Tetragonal Ta3PdPt2 from first principles

This crystal was modelled from Ta3RhPt2 (P4/mmm) by replacing Rh by Pd.

Structure relaxed by r2SCAN in our DFT code. Also run on that structure: RPA@r2SCAN (VASP). Relaxed separately: the hybrid HSE06 (our DFT code) and PBEsol (our DFT code).

Computing times, on virtual CPUs of a shared AMD EPYC server
Method | k-points | One run
r2SCAN (our DFT code) | 13×13×3 | 48 s on 1 CPU
r2SCAN (VASP) | 13×13×3 | not given
PBEsol (our DFT code) | 13×13×3 | 28 s on 1 CPU
r2SCAN (our DFT code, second run) | 13×13×3 | 25 s on 1 CPU
HSE06 (our DFT code) | 11×11×3 | 62 s on 4 CPUs
RPA@r2SCAN (VASP) | n/a | not given
PBEsol+DMFT (w2dynamics) | 16×16×4 | not given
One run is the wall time to compute the 6-atom cell from scratch, at fixed geometry with those k-points, plus any analysis of its bands, orbitals and charges, which differs between methods. The RPA's time for a cell covers about twenty starts of its program, on the primitive cell and several k-meshes, which count as one run. DMFT's k-points and times are for primitive cells, which can have fewer atoms, and one run covers its bands and all the iterations of its loop.

The RPA's numerical error is about 5 meV per atom in a crystal with a clear gap and 15 in one without, or at times three times that, so it doesn't resolve smaller differences. HSE06 tends to make a metal's bands too wide and its moments too large, so a GGA is often nearer to measurement. The density of states is a broadened average over interpolated bands, and can be 20% or more from the value at the Fermi level itself.

The crystal is tetragonal (P4/mmm). Its primitive cell in POSCAR format:
Ta3PdPt2
1.0
2.8026 0 0
0 2.8026 0
0 0 12.2986
Pd Ta Pt
1 3 2
Direct
0.5 0.5 0.5
0 0 0
0 0 0.3332
0 0 0.6668
0.5 0.5 0.1666
0.5 0.5 0.8334

Property | Method and value
Formation energy (eV/atom) | r2SCAN gives −0.549, HSE06 gives −0.619, PBEsol gives −0.550, RPA@r2SCAN gives −0.543
Volume per atom (Å³) | r2SCAN gives 16.10, HSE06 gives 16.05, PBEsol gives 15.84
Bulk modulus (GPa) | PBEsol gives 257
Density of states at E_F (states/eV per atom) | r2SCAN gives 0.60, HSE06 gives 0.48, PBEsol gives 0.64
Shear modulus (GPa) | PBEsol gives 115
Debye temperature from elasticity (K) | PBEsol gives 334
Highest phonon at Γ (cm⁻¹) | HSE06 gives 191, PBEsol gives 186

It has no band gap in r2SCAN. It has none in HSE06 either. Dynamical mean-field theory (PBEsol+DMFT in w2dynamics; U = 5.1 eV and J = 0.7 eV on Pd d) describes the paramagnet at 600 K. Such results depend on U and J. The paramagnet is a Fermi liquid. It has a mass enhancement of 1.0 and no large unscreened d moment.

At 0 K, PBEsol finds no imaginary vibration at the zone centre.